Relaxed structures: Li2GeO3

Films of Li2GeO3 with (110) faces were cut to different thicknesses. Each has the bulk's composition, and bare surfaces. The in-plane lattice was held at the bulk's, and all atoms relaxed.

The (110) surface of Li2GeO3 (Cmc21), 4.8 Å film, relaxed in PBEsol (VASP):
12
Lattice="4.8517 0 0 0 5.5301 0 0 0 17.594" pbc="T T F"
Li 0.352 0.583 6.391
O 0.071 2.324 6.382
Ge 4.805 3.235 7.806
O 0.48 4.924 7.831
O 3.091 3.357 8.394
Li 2.273 5.063 8.425
Li 4.698 0.598 9.169
O 0.665 2.304 9.2
O 2.906 0.737 9.763
Ge 2.379 2.426 9.788
O 2.497 3.337 11.212
Li 2.778 5.077 11.203

The (110) surface of Li2GeO3 (Cmc21), 9.5 Å film, relaxed in PBEsol (VASP):
24
Lattice="4.8517 0 0 0 5.5301 0 0 0 22.3446" pbc="T T F"
Li 0.261 0.597 6.475
O 0.25 2.345 6.476
Ge 4.818 3.276 7.855
O 0.448 4.963 7.875
O 3.05 3.342 8.289
Li 2.291 5.081 8.278
O 0.608 2.501 9.412
Li 4.783 0.464 9.524
O 2.862 0.72 9.581
Ge 2.409 2.386 9.675
O 2.837 3.237 11.118
Li 2.376 5.13 11.145
Li 4.802 3.362 11.2
O 0.411 5.254 11.226
Ge 4.835 0.576 12.67
O 0.437 2.241 12.764
Li 2.357 2.497 12.821
O 3.034 0.46 12.933
Li 4.717 3.41 14.067
O 0.624 5.149 14.056
O 2.873 3.529 14.47
Ge 2.392 5.215 14.49
O 2.676 0.617 15.869
Li 2.687 2.365 15.87

The (110) surface of Li2GeO3 (Cmc21), 14.3 Å film, relaxed in PBEsol (VASP):
36
Lattice="4.8517 0 0 0 5.5301 0 0 0 27.0951" pbc="T T F"
Li 0.269 0.6 6.476
O 0.265 2.35 6.461
Ge 4.824 3.276 7.842
O 0.452 4.965 7.879
O 3.05 3.337 8.256
Li 2.302 5.083 8.268
O 0.608 2.497 9.398
Li 4.792 0.463 9.541
O 2.868 0.724 9.577
Ge 2.41 2.392 9.651
O 2.837 3.26 11.081
Li 2.382 5.14 11.13
Li 4.787 3.378 11.229
O 0.429 5.255 11.276
Ge 4.835 0.621 12.682
O 0.427 2.281 12.75
Li 2.357 2.517 12.772
O 3.024 0.496 12.914
O 0.598 5.296 14.181
Li 4.782 3.275 14.323
O 2.853 3.511 14.345
Ge 2.409 5.171 14.413
O 2.854 0.537 15.819
Li 2.361 2.414 15.866
Li 4.808 0.652 15.965
O 0.411 2.532 16.014
Ge 4.836 3.4 17.444
O 0.442 5.068 17.519
Li 2.367 5.329 17.554
O 3.034 3.295 17.697
Li 4.728 0.709 18.827
O 0.625 2.455 18.839
O 2.877 0.827 19.216
Ge 2.398 2.515 19.254
O 2.691 3.442 20.634
Li 2.695 5.191 20.619
